Pt2SO (Fmmm)

This crystal was built from PtS (P42/mmc) by replacing 50% of the S by O in an ordered pattern.

Method
We optimised the atoms and lattice with plane-wave r2SCAN in VASP, keeping the symmetry. For comparison we relaxed it with PBEsol (VASP).

Computing times, on virtual CPUs of a shared AMD EPYC server
Method | k-points | One run
r2SCAN (VASP) | 7×7×7 | 4.8 min on 2 CPUs
PBEsol (VASP) | 7×7×7 | 2.9 min on 1 CPU
rSCAN (VASP) | 7×7×7 | 5 min on 2 CPUs
TASK (VASP) | 7×7×7 | 5.8 min on 1 CPU
One run is the wall time to compute the 8-atom cell from scratch, at fixed geometry with those k-points, plus any analysis of its bands, orbitals and charges, which differs between methods.

The formation energy's elemental references include the S8 molecule. The thermal expansion is from quasi-harmonic theory to first order, for the perfect crystal. Against 74 measured crystals, r2SCAN's mean coefficient was typically 10% off, and one time in ten 30% or more. PBEsol's was no worse, at 9% and 21%. The phonons were computed in supercells, with k-meshes of their own and a smearing of 0.3 eV. The learned potential's expansion is only a rough guide: typically 10% off PBEsol's, and at times a third or more. A metal's electrons add a small part, which the learned potential leaves out. The heat capacity is that of harmonic phonons and any free electrons at the static lattice, with the work of expansion. Against 65 measured crystals, the heat capacity in r2SCAN or PBEsol was typically 1.5% off, and one time in ten 5% or more.

Properties
Formation energy (eV/atom): r2SCAN gives −0.420, PBEsol gives −0.327
Volume per atom (Å³): r2SCAN gives 15.63, PBEsol gives 15.30
Mean linear thermal expansion coefficient at 300 K (10⁻⁶/K): r2SCAN gives 4.70, PBEsol gives 4.63
Heat capacity at constant pressure at 300 K (J/(K·mol of atoms)): r2SCAN gives 20.9, PBEsol gives 21.0

It has no band gap in r2SCAN, and the states at the Fermi level are mainly Pt d. The machine-learned potential PET-OMAD-S disagrees on the mean linear thermal expansion coefficient at 300 K, giving 7.15 × 10⁻⁶/K.

Stability
At 0 K, r2SCAN finds no imaginary vibration at the zone centre. Its r2SCAN energy of mixing from PtS and PtO in the P42/mmc structure is +57 meV/atom.

Structure
The crystal is orthorhombic (Fmmm). Its primitive cell in extended XYZ format, in Å:
8
Lattice="-3.3024 3.2489 0 -3.3024 -3.2489 0 3.3024 0 5.8269" pbc="T T T"
O 0 0 1.53
O -3.302 0 4.297
S -3.302 0 1.412
S 0 0 4.415
Pt -3.302 -1.709 0
Pt -3.302 1.709 0
Pt 1.651 0 2.913
Pt -1.651 0 2.913